Relaxed structures: NbW2CrP2

Films of NbW2CrP2 with (110) faces were cut to different thicknesses. Each has the bulk's composition, and bare surfaces. Indices refer to the conventional cell of the ordered crystal (P4mm). The in-plane lattice was held at the bulk's, and all atoms relaxed.

The (110) surface of NbW2CrP2 (P4mm), 4.5 Å film, relaxed in PBE (doubtful):
12
Lattice="8.6598 0 0 0 4.5003 0 0 0 15.2501" pbc="T T F"
P 1.382 2.25 6.035
P 7.419 0 6.127
W 4.939 0 6.599
Nb 1.904 0 6.674
Cr 3.683 2.25 6.673
W 6.652 2.25 6.712
W 6.652 0 8.538
Cr 3.683 0 8.577
Nb 1.904 2.25 8.576
W 4.939 2.25 8.651
P 7.419 2.25 9.123
P 1.382 0 9.215

The (110) surface of NbW2CrP2 (P4mm), 6.8 Å film, relaxed in PBE (doubtful):
18
Lattice="8.6598 0 0 0 4.5003 0 0 0 17.5001" pbc="T T F"
P 1.464 2.25 5.973
P 7.375 0 6.133
Nb 1.993 0 6.601
W 4.932 0 6.664
Cr 3.674 2.25 6.691
W 6.597 2.25 6.666
P 0.713 0 8.75
Cr 3.631 0 8.75
W 6.773 0 8.75
Nb 1.859 2.25 8.75
W 5.01 2.25 8.75
P 7.883 2.25 8.75
W 4.932 0 10.836
Cr 3.674 2.25 10.809
W 6.597 2.25 10.834
Nb 1.993 0 10.899
P 7.375 0 11.367
P 1.464 2.25 11.527

The (110) surface of NbW2CrP2 (P4mm), 9.0 Å film, relaxed in PBE (doubtful):
24
Lattice="8.6598 0 0 0 4.5003 0 0 0 19.7502" pbc="T T F"
P 1.545 2.25 5.86
P 7.335 0 6.121
Nb 2.043 0 6.521
W 4.908 0 6.718
Cr 3.687 2.25 6.747
W 6.541 2.25 6.682
P 0.802 0 8.673
Nb 1.871 2.25 8.71
P 7.874 2.25 8.698
Cr 3.564 0 8.773
W 6.775 0 8.772
W 5.012 2.25 8.821
W 5.012 0 10.93
Nb 1.871 0 11.041
Cr 3.564 2.25 10.977
W 6.775 2.25 10.978
P 7.874 0 11.052
P 0.802 2.25 11.077
Cr 3.687 0 13.003
W 4.908 2.25 13.032
W 6.541 0 13.068
Nb 2.043 2.25 13.23
P 7.335 2.25 13.63
P 1.545 0 13.89
